Crystal record: YInGa4N6 (Cm)

The starting structure is that of YGa2N3 (Cmc2_1), with 1/2 of the Y replaced by In in one ordered arrangement.

Method
VASP relaxed the cell in PBE, with PBE PAW potentials (N, Ga_d, Y_sv, In_d), a 520 eV cutoff, Gaussian smearing of 0.02 eV. That geometry also served for the hybrid HSE06@PBE (GPAW). A copy was also relaxed with the machine-learned potential PET-MAD-S 1.6+D3(BJ).

Computing times, on virtual CPUs of a shared server
Method | k-points | One run
PBE (VASP) | 5×5×5 | not given
SCAN (VASP) | 5×5×5 | not given
HSE06@PBE (GPAW) | 3×3×3 | 2.5 min on 4 CPUs
PET-MAD-S 1.6+D3(BJ) | n/a | under 1 s on 1 CPU
One run is the wall time to compute the 12-atom cell from scratch, at fixed geometry with those k-points, plus any analysis of its bands, orbitals and charges, which differs between methods.

A review of the runs doubts the band gap from SCAN (VASP), as a threshold in the analysis may have set a very small gap to zero, or decided whether a gap counts as direct. A review of the runs doubts the band gap from HSE06@PBE (GPAW), as the step to a band edge, which was taken from another method's bands, may not hold here.

Structure
{"space_group": "Cm (No. 8)", "abc_angstrom": [5.862, 10.181, 5.354], "angles": [90, 90.07, 90], "sites": [["N", "4b", 0.1533, 0.1802, 0.1408], ["N", "4b", 0.3529, 0.3128, 0.6401], ["N", "2a", 0.6919, 0, 0.0898], ["N", "2a", 0.2962, 0, 0.6024], ["Ga", "4b", 0.1635, 0.1704, 0.5105], ["Ga", "4b", 0.3385, 0.3267, 0.0062], ["Y", "2a", 0.6756, 0, 0.5241], ["In", "2a", 0.3199, 0, 0.0125]]}

Properties
Method | Band gap (eV) | Formation energy (eV/atom) | Volume per atom (Å³) | Bulk modulus (GPa)
PBE | 1.36 | −0.525 | 13.31 | n/a
HSE06@PBE | 2.44 | n/a | n/a | n/a
PET-MAD-S 1.6+D3(BJ) | n/a | −0.791 | 12.78 | 169

In PBE the gap is nearly direct; the valence edge is mainly N p. The tight-binding model GFN1-xTB disagrees on the bulk modulus, giving 93 GPa.

Stability
At 0 K, PET-MAD-S 1.6+D3(BJ) finds no imaginary vibration in a supercell of 24 atoms.